Relaxed structures: Sr2PdZnSi6

Hydrostatic pressure was applied to Sr2PdZnSi6. The atoms and the lattice relaxed at each pressure.

Sr2PdZnSi6 (Cm), at 5 GPa, relaxed in PBE (ABINIT):
{"group": "Cm", "cell": {"a": 10.649, "b": 4.319, "c": 8.555, "beta": 113.44}, "sites": [["Pd", "2a", 0.1361, 0.5, 0.3165], ["Si", "2a", 0.2515, 0, 0.3722], ["Si", "2a", 0.2536, 0.5, 0.6232], ["Si", "2a", 0.2565, 0, 0.8842], ["Si", "2a", 0.2572, 0.5, 0.13], ["Si", "2a", 0.3766, 0, 0.6902], ["Si", "2a", 0.3868, 0, 0.1928], ["Sr", "2a", 0.0017, 0, 0.0001], ["Sr", "2a", 0.4977, 0.5, 0.4992], ["Zn", "2a", 0.1273, 0.5, 0.8141]]}

Sr2PdZnSi6 (Cm), at 10 GPa, relaxed in PBE (ABINIT):
{"group": "Cm", "cell": {"a": 10.492, "b": 4.253, "c": 8.422, "beta": 113.44}, "sites": [["Pd", "2a", 0.1351, 0.5, 0.3161], ["Si", "2a", 0.2522, 0, 0.3729], ["Si", "2a", 0.2538, 0.5, 0.6246], ["Si", "2a", 0.2563, 0, 0.8835], ["Si", "2a", 0.2574, 0.5, 0.1291], ["Si", "2a", 0.3774, 0, 0.6905], ["Si", "2a", 0.3868, 0, 0.1927], ["Sr", "2a", 0.0019, 0, 0.9997], ["Sr", "2a", 0.4977, 0.5, 0.4998], ["Zn", "2a", 0.1266, 0.5, 0.8137]]}

Sr2PdZnSi6 (Cm), at 15 GPa, relaxed in PBE (ABINIT):
{"group": "Cm", "cell": {"a": 10.366, "b": 4.196, "c": 8.31, "beta": 113.41}, "sites": [["Pd", "2a", 0.1343, 0.5, 0.3159], ["Si", "2a", 0.2528, 0, 0.3734], ["Si", "2a", 0.2539, 0.5, 0.6257], ["Si", "2a", 0.2561, 0, 0.8829], ["Si", "2a", 0.2575, 0.5, 0.1283], ["Si", "2a", 0.3781, 0, 0.6907], ["Si", "2a", 0.3868, 0, 0.1926], ["Sr", "2a", 0.002, 0, 0.9993], ["Sr", "2a", 0.4977, 0.5, 0.5003], ["Zn", "2a", 0.126, 0.5, 0.8135]]}

Sr2PdZnSi6 (Cm), at 20 GPa, relaxed in PBE (ABINIT):
{"group": "Cm", "cell": {"a": 10.261, "b": 4.145, "c": 8.213, "beta": 113.39}, "sites": [["Pd", "2a", 0.1337, 0.5, 0.3157], ["Si", "2a", 0.2534, 0, 0.3738], ["Si", "2a", 0.2539, 0.5, 0.6266], ["Si", "2a", 0.2558, 0, 0.8825], ["Si", "2a", 0.2576, 0.5, 0.1276], ["Si", "2a", 0.3786, 0, 0.6909], ["Si", "2a", 0.3869, 0, 0.1926], ["Sr", "2a", 0.002, 0, 0.999], ["Sr", "2a", 0.4977, 0.5, 0.5007], ["Zn", "2a", 0.1253, 0.5, 0.8132]]}
